Orthorhombic LiSbF2Br2 from first principles

LiSbF2Br2 was built from CuSbF2Cl2 (Pmn21; itself made from SnFCl by substitution) by replacing Cl by Br, then replacing Cu by Li.

We optimised the atoms and lattice with plane-wave PBE+D3(BJ) in VASP, keeping the symmetry. We then ran r2SCAN+D4 (VASP) on the result. For comparison we relaxed it with the machine-learned potential PET-MAD-S 1.6+D3(BJ).

Computing times, on virtual CPUs of a shared server
Method | k-points | One run
PBE+D3(BJ) (VASP) | 7×4×3 | 3.6 min on 1 CPU
r2SCAN+D4 (VASP) | 7×4×3 | 12 min on 2 CPUs
PET-MAD-S 1.6+D3(BJ) | n/a | under 1 s on 1 CPU
One run is the wall time to compute the 12-atom cell from scratch, at fixed geometry with those k-points, plus any analysis of its bands, orbitals and charges, which differs between methods.

An atom moved by 1.5 Å as the cell relaxed, so its bonds may not be those that it was built with. The formation energy's elemental references include the Br2 molecule. In PBE+D3(BJ), the valence edge lies off the points of symmetry and was only roughly located, which at times puts the hole mass 10% or more off.

The crystal is orthorhombic (Pmn21). Its primitive cell in extended XYZ format, in Å:
12
Lattice="3.9138 0 0 0 6.6572 0 0 0 9.1423" pbc="T T T"
F 0 4.004 8.822
F 1.957 5.512 0.15
F 0 1.146 4.722
F 1.957 2.653 4.251
Br 0 4.725 2.91
Br 1.957 5.347 6.022
Br 0 1.31 1.451
Br 1.957 1.932 7.481
Li 1.957 0.698 4.342
Li 0 5.959 8.914
Sb 0 3.251 5.18
Sb 1.957 3.406 0.609

Property | Method and value
Band gap (eV) | PBE+D3(BJ) gives 2.76, r2SCAN+D4 gives 3.09
Formation energy (eV/atom) | PBE+D3(BJ) gives −1.802, PET-MAD-S 1.6+D3(BJ) gives −1.922
Volume per atom (Å³) | PBE+D3(BJ) gives 19.85, PET-MAD-S 1.6+D3(BJ) gives 20.74
Harmonic-mean electron mass (m_e) | PBE+D3(BJ) gives 0.894
Harmonic-mean hole mass (m_e) | PBE+D3(BJ) gives 1.37

In PBE+D3(BJ) the gap is indirect; the valence edge is mainly Br p; the conduction edge is mainly Sb p.

At 0 K, PET-MAD-S 1.6+D3(BJ) finds it unstable, with imaginary vibration at the zone centre (down to 42i cm⁻¹).